Relaxed structures: La2Pd2Cu

Films of La2Pd2Cu with (100) faces were cut to different thicknesses. Each has the bulk's composition, and bare surfaces. Indices refer to the conventional cell of the ordered crystal (Immm). The in-plane lattice was held at the bulk's, and all atoms relaxed.

The (100) surface of La2Pd2Cu (Immm), 4.5 Å film, relaxed in PBEsol:
10
Lattice="5.5743 0 0 0 8.4796 0 0 0 15.2687" pbc="T T F"
Cu 0 0.008 6.179
La 2.787 1.919 6.283
La 2.787 6.565 6.282
Pd 1.312 4.242 7.088
Pd 4.262 4.242 7.088
Pd 1.475 0 8.181
Pd 4.099 0 8.181
La 0 2.323 8.986
La 0 6.156 8.987
Cu 2.787 4.234 9.089

The (100) surface of La2Pd2Cu (Immm), 6.8 Å film, relaxed in PBEsol:
15
Lattice="5.5743 0 0 0 8.4796 0 0 0 17.5359" pbc="T T F"
La 2.787 1.788 6.403
La 2.787 6.692 6.402
Cu 0 0 6.656
Pd 1.321 4.24 6.689
Pd 4.253 4.24 6.689
Pd 1.488 0.001 8.768
Pd 4.086 0.001 8.768
La 0 2.481 8.768
Cu 2.787 4.241 8.768
La 0 6.001 8.767
Pd 1.321 4.241 10.847
Pd 4.253 4.241 10.847
Cu 0 0.002 10.88
La 2.787 1.79 11.134
La 2.787 6.694 11.133

The (100) surface of La2Pd2Cu (Immm), 6.8 Å film, relaxed in r2SCAN:
15
Lattice="5.6526 0 0 0 8.57 0 0 0 17.5359" pbc="T T F"
La 2.826 1.819 6.342
La 2.826 6.747 6.336
Pd 1.333 4.284 6.691
Pd 4.319 4.284 6.691
Cu 0 8.568 6.654
Pd 1.524 0.001 8.768
Pd 4.129 0.001 8.768
La 0 2.483 8.77
Cu 2.826 4.286 8.768
La 0 6.089 8.766
Pd 1.333 4.288 10.845
Pd 4.319 4.288 10.845
Cu 0 0.004 10.882
La 2.826 1.825 11.2
La 2.826 6.753 11.194

The (100) surface of La2Pd2Cu (Immm), 9.1 Å film, relaxed in PBEsol:
20
Lattice="5.5743 0 0 0 8.4796 0 0 0 19.8031" pbc="T T F"
La 2.787 1.81 6.424
La 2.787 6.672 6.424
Cu 0 0.001 6.512
Pd 1.329 4.241 6.804
Pd 4.245 4.241 6.804
Pd 1.449 0.001 8.607
Pd 4.125 0.001 8.607
La 0 2.546 8.887
Cu 2.787 4.241 8.933
La 0 5.937 8.887
Cu 0 0.001 10.87
La 2.787 1.697 10.916
La 2.787 6.786 10.916
Pd 1.338 4.241 11.196
Pd 4.236 4.241 11.196
Pd 1.458 0.002 12.999
Pd 4.117 0.002 12.999
Cu 2.787 4.241 13.291
La 0 2.433 13.379
La 0 6.05 13.379

The (100) surface of La2Pd2Cu (Immm), 9.1 Å film, relaxed in r2SCAN:
20
Lattice="5.6526 0 0 0 8.57 0 0 0 19.8031" pbc="T T F"
La 2.826 1.837 6.358
La 2.826 6.736 6.358
Cu 0 0.001 6.513
Pd 1.343 4.286 6.776
Pd 4.309 4.286 6.776
Pd 1.481 0.001 8.61
Pd 4.172 0.001 8.61
La 0 2.553 8.856
Cu 2.826 4.286 8.91
La 0 6.02 8.856
Cu 0 0.001 10.893
La 2.826 1.735 10.947
La 2.826 6.838 10.947
Pd 1.346 4.286 11.193
Pd 4.307 4.286 11.193
Pd 1.483 0.001 13.028
Pd 4.169 0.001 13.028
Cu 2.826 4.286 13.29
La 0 2.451 13.445
La 0 6.122 13.445
